Relaxed structures: MgS

Biaxial strain was applied to MgS in the (001) plane. Positive strain is tensile. The atoms and the rest of the lattice relaxed, so that the only stress is the imposed one.

MgS (Fm-3m), -2% biaxial strain in the (001) plane, relaxed in PBEsol (Quantum ESPRESSO):
{"group": "I4/mmm", "cell": {"a": 3.59, "c": 5.237}, "sites": [["Mg", "2a", 0, 0, 0], ["S", "2b", 0, 0, 0.5]]}

MgS (Fm-3m), -2% biaxial strain in the (001) plane, relaxed in LDA (VASP):
{"group": "I4/mmm", "cell": {"a": 3.557, "c": 5.188}, "sites": [["Mg", "2a", 0, 0, 0], ["S", "2b", 0, 0, 0.5]]}

MgS (Fm-3m), -1% biaxial strain in the (001) plane, relaxed in LDA (VASP):
{"group": "I4/mmm", "cell": {"a": 3.593, "c": 5.16}, "sites": [["Mg", "2a", 0, 0, 0], ["S", "2b", 0, 0, 0.5]]}

MgS (Fm-3m), +1% biaxial strain in the (001) plane, relaxed in LDA (VASP):
{"group": "I4/mmm", "cell": {"a": 3.666, "c": 5.106}, "sites": [["Mg", "2a", 0, 0, 0], ["S", "2b", 0, 0, 0.5]]}

MgS (Fm-3m), +2% biaxial strain in the (001) plane, relaxed in LDA (VASP):
{"group": "I4/mmm", "cell": {"a": 3.702, "c": 5.08}, "sites": [["Mg", "2a", 0, 0, 0], ["S", "2b", 0, 0, 0.5]]}

MgS (Fm-3m), +2% biaxial strain in the (001) plane, other dimensions held, relaxed in LDA (VASP):
{"group": "I4/mmm", "cell": {"a": 3.702, "c": 5.133}, "sites": [["Mg", "2a", 0, 0, 0], ["S", "2b", 0, 0, 0.5]]}
